Relaxed structures: WMoSe4

In WMoSe4, one Se atom in 24 (site 2 of 4) was replaced by Cl, Br or Bi. All runs used one cell of 36 atoms, in which the atoms and the lattice relaxed.

Cl substituting for Se (site 2 of 4) in WMoSe4 (P-3m1), 1 in 24, relaxed in PBE+D3(BJ) (VASP):
{"group": "P31m", "cell": {"a": 5.671, "c": 25.461}, "sites": [["Cl", "1a", 0, 0, 0.9385], ["Mo", "1a", 0, 0, 0.124], ["Mo", "2b", "1/3", "2/3", 0.1239], ["Mo", "3c", 0, 0.6624, 0.8761], ["Se", "1a", 0, 0, 0.3082], ["Se", "1a", 0, 0, 0.4409], ["Se", "1a", 0, 0, 0.8105], ["Se", "2b", "1/3", "2/3", 0.3082], ["Se", "2b", "1/3", "2/3", 0.4409], ["Se", "2b", "1/3", "2/3", 0.8098], ["Se", "2b", "1/3", "2/3", 0.9428], ["Se", "3c", 0, 0.6665, 0.1899], ["Se", "3c", 0, 0.6666, 0.5594], ["Se", "3c", 0, 0.6668, 0.6921], ["Se", "3c", 0, 0.667, 0.058], ["W", "1a", 0, 0, 0.6257], ["W", "2b", "1/3", "2/3", 0.6258], ["W", "3c", 0, 0.6667, 0.3745]]}

Br substituting for Se (site 2 of 4) in WMoSe4 (P-3m1), 1 in 24, spin-polarized, relaxed in PBE+D3(BJ) (VASP):
{"group": "P31m", "cell": {"a": 5.678, "c": 25.536}, "sites": [["Br", "1a", 0, 0, 0.9438], ["Mo", "1a", 0, 0, 0.125], ["Mo", "2b", "1/3", "2/3", 0.125], ["Mo", "3c", 0, 0.66, 0.8746], ["Se", "1a", 0, 0, 0.3086], ["Se", "1a", 0, 0, 0.4408], ["Se", "1a", 0, 0, 0.8101], ["Se", "2b", "1/3", "2/3", 0.3086], ["Se", "2b", "1/3", "2/3", 0.4408], ["Se", "2b", "1/3", "2/3", 0.8083], ["Se", "2b", "1/3", "2/3", 0.9414], ["Se", "3c", 0, 0.6661, 0.0593], ["Se", "3c", 0, 0.6666, 0.5589], ["Se", "3c", 0, 0.6667, 0.1907], ["Se", "3c", 0, 0.6669, 0.6912], ["W", "1a", 0, 0, 0.625], ["W", "2b", "1/3", "2/3", 0.6251], ["W", "3c", 0, 0.6667, 0.3747]]}

Bi substituting for Se (site 2 of 4) in WMoSe4 (P-3m1), 1 in 24, spin-polarized, relaxed in PBE+D3(BJ) (VASP):
{"group": "P31m", "cell": {"a": 5.682, "c": 25.779}, "sites": [["Bi", "1a", 0, 0, 0.9525], ["Mo", "1a", 0, 0, 0.1282], ["Mo", "2b", "1/3", "2/3", 0.1288], ["Mo", "3c", 0, 0.6624, 0.8691], ["Se", "1a", 0, 0, 0.3106], ["Se", "1a", 0, 0, 0.4414], ["Se", "1a", 0, 0, 0.8065], ["Se", "2b", "1/3", "2/3", 0.3106], ["Se", "2b", "1/3", "2/3", 0.4414], ["Se", "2b", "1/3", "2/3", 0.804], ["Se", "2b", "1/3", "2/3", 0.9351], ["Se", "3c", 0, 0.6647, 0.0635], ["Se", "3c", 0, 0.6666, 0.5585], ["Se", "3c", 0, 0.6669, 0.6892], ["Se", "3c", 0, 0.6675, 0.1935], ["W", "1a", 0, 0, 0.6238], ["W", "2b", "1/3", "2/3", 0.6239], ["W", "3c", 0, 0.6667, 0.376]]}
